Relaxed structures: ReCl2Br2

One point defect at a time was put into ReCl2Br2: Cl-on-Br antisite (site 1 of 2); Br interstitial. The perfect cell has 30 atoms. Its lattice was held, and the atoms relaxed.

A neutral Cl-on-Br antisite (site 1 of 2) in ReCl2Br2 (Immm), 30-atom cell, spin-polarized, relaxed in r2SCAN+D3(BJ):
{"group": "Imm2", "cell": {"a": 7.989, "b": 20.068, "c": 9.317}, "sites": [["Br", "2a", 0, 0, 0.2225], ["Br", "2b", 0, 0.5, 0.1822], ["Br", "2b", 0, 0.5, 0.8173], ["Br", "4d", 0, 0.1655, 0.8163], ["Br", "4d", 0, 0.1662, 0.1814], ["Br", "4d", 0, 0.3328, 0.2202], ["Br", "4d", 0, 0.3332, 0.7781], ["Cl", "2a", 0, 0, 0.7948], ["Cl", "8e", 0.2127, 0.2447, 0.4988], ["Cl", "8e", 0.2129, 0.0888, 0.5008], ["Cl", "8e", 0.213, 0.4226, 0.499], ["Re", "4d", 0, 0.0676, 0.0003], ["Re", "4d", 0, 0.2647, 0.9988], ["Re", "4d", 0, 0.4014, 0.9995]]}

A neutral Cl-on-Br antisite (site 1 of 2) in ReCl2Br2 (Immm), 30-atom cell, spin-polarized, relaxed in rVV10:
{"group": "Imm2", "cell": {"a": 7.96, "b": 20.177, "c": 9.251}, "sites": [["Br", "2a", 0, 0, 0.1876], ["Br", "2a", 0, 0, 0.8127], ["Br", "2b", 0, 0.5, 0.7704], ["Br", "4d", 0, 0.1667, 0.2296], ["Br", "4d", 0, 0.1672, 0.772], ["Br", "4d", 0, 0.3338, 0.8139], ["Br", "4d", 0, 0.3344, 0.1889], ["Cl", "2b", 0, 0.5, 0.2123], ["Cl", "8e", 0.208, 0.2558, 0.5013], ["Cl", "8e", 0.2082, 0.077, 0.5014], ["Cl", "8e", 0.2083, 0.4109, 0.4986], ["Re", "4d", 0, 0.0999, 0.0004], ["Re", "4d", 0, 0.2339, 0.0012], ["Re", "4d", 0, 0.4334, 0.9999]]}

A neutral Br interstitial in ReCl2Br2 (Immm), 30-atom cell, spin-polarized, relaxed in r2SCAN+D3(BJ):
31
Lattice="-5.2428 0 6.0279 -7.0303 0 -6.1146 -0.8938 -10.0342 -6.0713" pbc="T T T"
Cl -6.974 -8.093 -8.547
Br -8.916 -6.533 -7.089
Br -4.679 -8.222 -6.945
Re -7.062 -8.036 -6.183
Re -6.904 -1.387 -6.204
Re -7.102 -5.287 -6.034
Br -11.731 -6.69 -5.243
Br -5.692 -3.349 -5.014
Cl -2.263 -8.469 -4.592
Br -5.702 -6.629 -4.541
Cl -8.424 -1.471 -4.482
Cl -8.521 -8.202 -4.372
Cl -2.31 -5.108 -4.442
Cl -8.558 -4.972 -4.252
Cl -4.403 -8.538 -1.941
Cl -4.523 -4.726 -1.857
Cl -10.636 -1.685 -1.905
Cl -10.855 -5.203 -1.75
Cl -4.741 -1.613 -1.664
Br -7.151 -6.691 -1.374
Br -7.692 -3.384 -1.383
Br -1.257 -3.323 -1.127
Br -7.632 -0.105 -0.897
Re -5.954 -8.691 -0.213
Re -6.053 -4.724 -0.111
Re -6.219 -2.018 0.063
Br -10.57 -0.029 1.133
Br -4.567 -3.367 1.327
Br -5.08 -0.064 1.272
Cl -7.727 -2.025 1.822
Br -6.566 -0.053 4.476

A neutral Br interstitial in ReCl2Br2 (Immm), 30-atom cell, spin-polarized, relaxed in rVV10:
31
Lattice="-5.224 0 6.0063 -6.9803 0 -6.0711 -0.8782 -10.0886 -6.0387" pbc="T T T"
Cl -6.951 -8.138 -8.513
Br -8.919 -6.548 -7.09
Br -4.629 -8.246 -6.927
Re -6.849 -1.376 -6.161
Re -7.037 -8.042 -6.116
Re -7.052 -5.34 -5.993
Br -11.622 -6.724 -5.175
Br -5.615 -3.37 -4.949
Cl -2.272 -8.524 -4.56
Br -5.597 -6.655 -4.459
Cl -2.312 -5.141 -4.386
Cl -8.392 -1.468 -4.418
Cl -8.51 -8.234 -4.278
Cl -8.526 -5.016 -4.189
Cl -4.338 -8.601 -1.962
Cl -4.468 -4.727 -1.872
Cl -10.544 -1.697 -1.908
Cl -10.761 -5.233 -1.75
Cl -4.69 -1.616 -1.674
Br -7.118 -6.724 -1.392
Br -7.698 -3.404 -1.401
Br -1.277 -3.342 -1.149
Br -7.636 -0.118 -0.891
Re -5.91 -8.767 -0.209
Re -6.016 -4.726 -0.097
Re -6.182 -2.051 0.078
Br -10.46 -0.039 1.193
Br -5.016 -0.067 1.307
Br -4.486 -3.387 1.373
Cl -7.705 -2.053 1.865
Br -6.575 -0.065 4.413
